TaBiO5 (P4/n)

TaBiO5 was built from TaAsO5 (P4/n) by replacing As by Sb, then replacing Sb by Bi.

Structure relaxed by r2SCAN in our DFT code. Relaxed separately: the hybrid HSE06 (VASP) and PBEsol (our DFT code).

Computing times, on virtual CPUs of a shared AMD EPYC server
Method | k-points | One run
r2SCAN (our DFT code) | 4×4×7 | 44 s on 1 CPU
PBEsol (our DFT code) | 4×4×7 | 27 s on 1 CPU
r2SCAN+D3(BJ) (our DFT code) | 4×4×7 | 36 s on 1 CPU
DD-r2SCANH+SOC (our DFT code) | 2×2×4 | 3.9 min on 4 CPUs
HSE06 (VASP) | 3×3×4 | not given
One run is the wall time to compute the 14-atom cell from scratch, at fixed geometry with those k-points, plus any analysis of its bands, orbitals and charges, which differs between methods. One run of DD-r2SCANH+SOC (our DFT code) leaves out the run for its permittivity. Semilocal runs correct the energies, forces and stresses of HSE06 (VASP) for a coarse k-mesh, and a single run's time leaves them out.

A machine-learned potential finds that this structure, once disturbed, distorts and gains at least 54 meV per atom. Spin-orbit coupling is left out of the properties listed below, though the crystal holds Bi. The HSE06 k-mesh is coarse, which can put its gap about 0.05 eV off.

The crystal is tetragonal (P4/n). Its primitive cell in extended XYZ format, in Å:
14
Lattice="7.0408 0 0 0 7.0408 0 0 0 3.8923" pbc="T T T"
O 3.52 0 3.019
O 0 3.52 0.873
O 1.93 3.016 2.79
O 1.59 0.505 1.102
O 0.505 5.45 2.79
O 3.016 5.111 1.102
O 5.111 4.025 2.79
O 5.45 6.536 1.102
O 6.536 1.59 2.79
O 4.025 1.93 1.102
Bi 3.52 3.52 0
Bi 0 0 0
Ta 3.52 0 1.127
Ta 0 3.52 2.765

Property | r2SCAN | HSE06 | PBEsol
Band gap (eV) | 0.92 | 2.10 | 0.51
Formation energy (eV/atom) | −1.793 | −1.665 | −1.677
Volume per atom (Å³) | 13.78 | 13.98 | 13.85
Harmonic-mean electron mass (m_e) | 0.490 | 0.482 | 0.469
Harmonic-mean hole mass (m_e) | 1.88 | 1.60 | 1.82
Highest TO phonon at Γ (cm⁻¹) | 797 | n/a | 769

In r2SCAN the gap is indirect; the valence edge is mainly O p; the conduction edge is mainly O p and Bi s. The machine-learned potential MACE-MPA-0 disagrees on the volume per atom, giving 15.45 Å³.

At 0 K, r2SCAN finds no imaginary vibration at the zone centre, though PBEsol finds it unstable against strain.